Crystal record: TaNb4CN4 (P3m1)

The starting structure is that of NbN (P-6m2), with 1/5 of the N replaced by C and 1/5 of the Nb replaced by Ta in one ordered arrangement.

PBE: plane-wave DFT (VASP), gave the structure
PET-OMAD-S: machine-learned potential, relaxed for itself

Computing times, on virtual CPUs of a shared server
Method | k-points | One run
PBE (VASP) | 12×12×2 | 3.5 min on 2 CPUs
PET-OMAD-S | n/a | under 1 s on 1 CPU
One run is the wall time to compute the 10-atom cell from scratch, at fixed geometry with those k-points, plus any analysis of its bands, orbitals and charges, which differs between methods.

The density of states is a broadened average over interpolated bands, and can be 20% or more from the value at the Fermi level itself. The formation energy's elemental references include diamond-cubic C. The k-mesh alone can make changes of about 3% in the density of states, so its trend here is hardly resolved.

Trigonal, P3m1 (No. 156), with a = 2.977 Å, c = 14.396 Å
C 1a (0, 0, 0.2002)
N 1a (0, 0, 0.9971), 1a (0, 0, 0.7999), 1a (0, 0, 0.6003), 1a (0, 0, 0.4026)
Nb 1b (1/3, 2/3, 0.6996), 1b (1/3, 2/3, 0.4998), 1b (1/3, 2/3, 0.2992), 1b (1/3, 2/3, 0.1013)
Ta 1b (1/3, 2/3, 0.9000)

Property | Method and value
Formation energy (eV/atom) | PBE gives −0.998, PET-OMAD-S gives −1.160
Volume per atom (Å³) | PBE gives 11.05, PET-OMAD-S gives 10.78
Bulk modulus (GPa) | PET-OMAD-S gives 293
Density of states at E_F (states/eV per atom) | PBE gives 0.31

It has no band gap in PBE, and the states at the Fermi level are mainly Nb d.

At 0 K, PET-OMAD-S finds no imaginary vibration in a supercell of 40 atoms.